Orthorhombic Au2ClBr from first principles

Au2ClBr was derived from In2ClBr (Amm2; itself made from InBr by substitution) by replacing In by Au.

PBEsol: plane-wave DFT (VASP), gave the structure
PET-MAD-S 1.6: machine-learned potential, relaxed for itself

Computing times, on virtual CPUs of a shared server
Method | k-points | One run
PBEsol (VASP) | 9×10×10 | 2.5 min on 1 CPU
PET-MAD-S 1.6 | n/a | under 1 s on 1 CPU
One run is the wall time to compute the 4-atom cell from scratch, at fixed geometry with those k-points, plus any analysis of its bands, orbitals and charges, which differs between methods.

A machine-learned potential finds that this structure, once disturbed, distorts and gains at least 246 meV per atom. The density of states is a broadened average over interpolated bands, and can be 20% or more from the value at the Fermi level itself. The formation energy's elemental references include the Br2 molecule. The Fermi velocity is from interpolated bands, which at times puts it 10 to 20% too low.

The crystal is orthorhombic (Amm2). Its primitive cell in fractional coordinates:
a, b, c = 3.559, 6.161, 6.161 Å; α, β, γ = 38.08°, 90°, 90°
Cl 0 0.1295 0.1295
Br 0.5 0.851 0.851
Au 0 0.4184 0.4184
Au 0.5 0.601 0.601

Property | PBEsol | PET-MAD-S 1.6
Formation energy (eV/atom) | 0.078 | −0.008
Volume per atom (Å³) | 20.83 | 22.22
Density of states at E_F (states/eV per atom) | 0.20 | n/a
Mean Fermi velocity (10⁵ m/s) | 3.7 | n/a

It has no band gap in PBEsol, and the states at the Fermi level are mainly Au d and Br p. Local-orbital PBE in the program CP2K disagrees on the volume per atom, giving 23.87 Å³.

At 0 K, PET-MAD-S 1.6 finds it unstable against strain. In PBEsol it is unstable against its elements.